Crystal record: NiIr7 (I4/mmm)

This crystal was derived from NiCu7 (I4/mmm; itself made from Cu by substitution) by replacing Cu by Ir.

How was it computed?
We optimised the atoms and lattice with plane-wave r2SCAN in our DFT code, keeping the symmetry. For comparison we relaxed it with the hybrid HSE06 (our DFT code) and PBEsol (our DFT code).

Computing times, on virtual CPUs of a shared AMD EPYC server
Method | k-points | One run
r2SCAN (our DFT code) | 10×10×10 | 82 s on 1 CPU
r2SCAN (VASP) | 10×10×10 | not given
PBEsol (our DFT code) | 10×10×10 | 44 s on 1 CPU
LAK (VASP) | 10×10×10 | not given
HSE06 (our DFT code) | 8×8×8 | 56 s on 8 CPUs
One run is the wall time to compute the 8-atom cell from scratch, at fixed geometry with those k-points, plus any analysis of its bands, orbitals and charges, which differs between methods.

The properties listed below are for a state with no moment on Ni. HSE06 tends to make a metal's bands too wide and its moments too large, so a GGA is often nearer to measurement. The density of states is a broadened average over interpolated bands, and can be 20% or more from the value at the Fermi level itself.

Where are the atoms?
{"space_group": "I4/mmm (No. 139)", "abc_angstrom": [3.811, 3.811, 15.238], "angles": [90, 90, 90], "sites": [["Ni", "2b", 0, 0, 0.5], ["Ir", "4e", 0, 0, 0.2525], ["Ir", "8g", 0, 0.5, 0.1242], ["Ir", "2a", 0, 0, 0]]}

What is known of its stability?
At 0 K, PBEsol finds no imaginary vibration at the zone centre. In r2SCAN it is unstable against its elements.

What does the calculation predict?
Property | Method and value
Formation energy (eV/atom) | r2SCAN gives 0.044, HSE06 gives 0.076, PBEsol gives 0.038
Volume per atom (Å³) | r2SCAN gives 13.83, HSE06 gives 13.63, PBEsol gives 13.68
Bulk modulus (GPa) | r2SCAN gives 355, PBEsol gives 364
Density of states at E_F (states/eV per atom) | r2SCAN gives 1.13, HSE06 gives 0.76, PBEsol gives 1.15
Shear modulus (GPa) | r2SCAN gives 199, PBEsol gives 205
Debye temperature from elasticity (K) | r2SCAN gives 423, PBEsol gives 430

It has no band gap in r2SCAN, and the states at the Fermi level are mainly Ir d. It has none in HSE06 either. The tight-binding model GFN1-xTB disagrees on the shear modulus, giving 75 GPa.